Relaxed structures: PbSnCO

In PbSnCO, every Sn atom was replaced by Ti or Ge. Each began in the structure of PbSnCO, and the atoms and the lattice relaxed within its symmetry.

PbSnCO (P3m1), unstable to distortion according to a learned potential, relaxed in rev-vdW-DF2 (VASP):
{"group": "P3m1", "cell": {"a": 3.668, "c": 6.599}, "sites": [["C", "1a", 0, 0, 0.4295], ["O", "1b", "1/3", "2/3", 0.8287], ["Pb", "1a", 0, 0, 0.9922], ["Sn", "1b", "1/3", "2/3", 0.4995]]}

PbGeCO (P3m1), unstable to distortion according to a learned potential, relaxed in rev-vdW-DF2 (VASP):
{"group": "P3m1", "cell": {"a": 3.33, "c": 6.789}, "sites": [["C", "1a", 0, 0, 0.4497], ["Ge", "1b", "1/3", "2/3", 0.5055], ["O", "1b", "1/3", "2/3", 0.7952], ["Pb", "1a", 0, 0, 0.9996]]}

PbGeCO (P3m1), held on the lattice of PbSnCO, relaxed in rev-vdW-DF2 (VASP):
{"group": "P3m1", "cell": {"a": 3.667, "c": 6.6}, "sites": [["C", "1a", 0, 0, 0.5095], ["Ge", "1b", "1/3", "2/3", 0.5052], ["O", "1b", "1/3", "2/3", 0.7993], ["Pb", "1a", 0, 0, 0.936]]}
